Relaxed structures: EuC2

In EuC2, every Eu atom was replaced by Ca, Sc, Y or Gd. Each began in the structure of EuC2, and the atoms and the lattice relaxed within its symmetry.

EuC2 (C2/c), spin-polarized, relaxed in PBEsol:
{"group": "C2/c", "cell": {"a": 6.587, "b": 4.187, "c": 7.038, "beta": 105.0}, "sites": [["C", "8f", 0.2067, 0.3654, 0.945], ["Eu", "4e", 0, 0.177, 0.25]]}

EuC2 (C2/c), spin-polarized, relaxed in r2SCAN:
{"group": "C2/c", "cell": {"a": 6.786, "b": 4.288, "c": 7.258, "beta": 105.49}, "sites": [["C", "8f", 0.2106, 0.3605, 0.9449], ["Eu", "4e", 0, 0.1812, 0.25]]}

EuC2 (C2/c), spin-polarized, relaxed in HSE06:
{"group": "C2/c", "cell": {"a": 6.964, "b": 4.348, "c": 7.623, "beta": 106.26}, "sites": [["C", "8f", 0.2173, 0.3529, 0.9419], ["Eu", "4e", 0, 0.1799, 0.25]]}

EuC2 (C2/c), spin-polarized, relaxed in HSE12s:
{"group": "C2/c", "cell": {"a": 7.005, "b": 4.399, "c": 7.642, "beta": 106.55}, "sites": [["C", "8f", 0.2186, 0.3532, 0.9434], ["Eu", "4e", 0, 0.182, 0.25]]}

CaC2 (C2/c), relaxed in HSE12s:
{"group": "C2/c", "cell": {"a": 6.622, "b": 4.183, "c": 7.255, "beta": 106.29}, "sites": [["C", "8f", 0.2145, 0.3601, 0.9427], ["Ca", "4e", 0, 0.1822, 0.25]]}

ScC2 (C2/c), relaxed in PBEsol:
{"group": "C2/c", "cell": {"a": 5.774, "b": 3.777, "c": 6.323, "beta": 103.64}, "sites": [["C", "8f", 0.1967, 0.381, 0.9421], ["Sc", "4e", 0, 0.1805, 0.25]]}

ScC2 (C2/c), relaxed in r2SCAN:
{"group": "C2/c", "cell": {"a": 5.894, "b": 3.796, "c": 6.411, "beta": 103.39}, "sites": [["C", "8f", 0.1986, 0.377, 0.9411], ["Sc", "4e", 0, 0.1898, 0.25]]}

ScC2 (C2/c), relaxed in HSE06:
{"group": "C2/c", "cell": {"a": 5.86, "b": 3.802, "c": 6.382, "beta": 103.61}, "sites": [["C", "8f", 0.1981, 0.3771, 0.9416], ["Sc", "4e", 0, 0.1906, 0.25]]}

ScC2 (C2/c), relaxed in HSE12s:
{"group": "C2/c", "cell": {"a": 5.874, "b": 3.789, "c": 6.38, "beta": 103.5}, "sites": [["C", "8f", 0.1982, 0.3764, 0.9416], ["Sc", "4e", 0, 0.1911, 0.25]]}

YC2 (C2/c), relaxed in PBEsol:
{"group": "C2/c", "cell": {"a": 6.216, "b": 4.06, "c": 6.673, "beta": 104.74}, "sites": [["C", "8f", 0.2013, 0.3736, 0.9456], ["Y", "4e", 0, 0.1839, 0.25]]}

YC2 (C2/c), relaxed in r2SCAN:
{"group": "C2/c", "cell": {"a": 6.33, "b": 4.091, "c": 6.75, "beta": 104.64}, "sites": [["C", "8f", 0.2026, 0.3708, 0.9454], ["Y", "4e", 0, 0.191, 0.25]]}

YC2 (C2/c), relaxed in HSE06:
{"group": "C2/c", "cell": {"a": 6.309, "b": 4.111, "c": 6.692, "beta": 105.05}, "sites": [["C", "8f", 0.2022, 0.3708, 0.9462], ["Y", "4e", 0, 0.1921, 0.25]]}

YC2 (C2/c), relaxed in HSE12s:
{"group": "C2/c", "cell": {"a": 6.32, "b": 4.102, "c": 6.69, "beta": 104.94}, "sites": [["C", "8f", 0.2022, 0.3701, 0.9463], ["Y", "4e", 0, 0.1928, 0.25]]}

GdC2 (C2/c), spin-polarized, relaxed in r2SCAN:
{"group": "C2/c", "cell": {"a": 6.425, "b": 4.156, "c": 6.802, "beta": 104.82}, "sites": [["C", "8f", 0.203, 0.3695, 0.9465], ["Gd", "4e", 0, 0.1927, 0.25]]}

GdC2 (C2/c), spin-polarized, relaxed in HSE06:
{"group": "C2/c", "cell": {"a": 6.424, "b": 4.187, "c": 6.761, "beta": 105.15}, "sites": [["C", "8f", 0.2028, 0.369, 0.9473], ["Gd", "4e", 0, 0.1951, 0.25]]}

GdC2 (C2/c), spin-polarized, relaxed in HSE12s:
{"group": "C2/c", "cell": {"a": 6.448, "b": 4.173, "c": 6.782, "beta": 105.0}, "sites": [["C", "8f", 0.2029, 0.3681, 0.9473], ["Gd", "4e", 0, 0.1953, 0.25]]}

CaC2 (C2/c), held on the lattice of EuC2, relaxed in PBEsol:
{"group": "C2/c", "cell": {"a": 6.587, "b": 4.187, "c": 7.038, "beta": 105.0}, "sites": [["C", "8f", 0.2108, 0.3635, 0.9438], ["Ca", "4e", 0, 0.182, 0.25]]}

CaC2 (C2/c), held on the lattice of EuC2, relaxed in r2SCAN:
{"group": "C2/c", "cell": {"a": 6.786, "b": 4.288, "c": 7.257, "beta": 105.5}, "sites": [["C", "8f", 0.2145, 0.3594, 0.9438], ["Ca", "4e", 0, 0.1927, 0.25]]}

CaC2 (C2/c), held on the lattice of EuC2, relaxed in HSE12s:
{"group": "C2/c", "cell": {"a": 7.005, "b": 4.398, "c": 7.643, "beta": 106.52}, "sites": [["C", "8f", 0.2172, 0.3526, 0.943], ["Ca", "4e", 0, 0.2132, 0.25]]}
